Tetragonal Zr3Pt4As4 from first principles

This crystal was derived from Zr3Pt4Sb4 (I-42m) by replacing Sb by As.

How was it computed?
Structure relaxed by r2SCAN in our DFT code. Also run on that structure: the hybrid HSE06 (VASP).

Computing times, on virtual CPUs of a shared AMD EPYC server
Method | k-points | One run
r2SCAN (our DFT code) | 5×5×5 | 73 s on 1 CPU
GLLB-SC (GPAW) | 5×5×5 | not given
HSE06 (VASP) | 3×3×3 | not given
HISS (our DFT code) | 3×3×3 | 75 s on 2 CPUs
One run is the wall time to compute the 11-atom cell from scratch, at fixed geometry with those k-points, plus any analysis of its bands, orbitals and charges, which differs between methods. Semilocal runs correct the energies, forces and stresses of HISS (our DFT code) for a coarse k-mesh, and a single run's time leaves them out.

Spin-orbit coupling is left out of the properties listed below, though the crystal holds Pt. For the thermal conductivity, force constants were fitted to randomly displaced supercells, with k-meshes of their own, for the phonons' Boltzmann equation with three-phonon, four-phonon and isotope scattering. The crystal is perfect, ordered and at its 0 K volume, and conduction and scattering by electrons are left out. With r2SCAN or PBEsol, half of about 90 measured crystals came within a fifth and nine in ten within a factor of 2, not counting the softest and most anharmonic, for which no value is given. A learned potential lacks long-range dipole forces, and is typically 10 to 25% from DFT.

Where are the atoms?
The crystal is tetragonal (I-42m). Its primitive cell in extended XYZ format, in Å:
11
Lattice="-3.0816 3.0816 6.0294 3.0816 -3.0816 6.0294 3.0816 3.0816 -6.0294" pbc="T T T"
Zr 0 0 0
Zr 3.082 0 3.015
Zr 0 3.082 3.015
As 3.082 0 0
As 0 3.082 0
As 0 0 3.137
As 0 0 8.922
Pt -1.585 1.585 7.581
Pt 1.585 1.585 4.478
Pt 1.585 -1.585 7.581
Pt 1.497 1.497 -1.552

What is known of its stability?
At 0 K, r2SCAN finds no imaginary vibration at the zone centre.

What does the calculation predict?
Method | Band gap (eV) | Formation energy (eV/atom) | Volume per atom (Å³) | Mean lattice thermal conductivity at 300 K (W/(m K))
r2SCAN | 0.59 | −0.940 | 20.82 | 4.99
HSE06 | 1.01 | n/a | n/a | n/a

In r2SCAN the gap is direct; the conduction edge is mainly As s and Pt s. The machine-learned potential PET-OMAD-S disagrees on the mean lattice thermal conductivity at 300 K, giving 2.57 W/(m K). LDA in the program Quantum ESPRESSO disagrees on the band gap, giving 0.20 eV.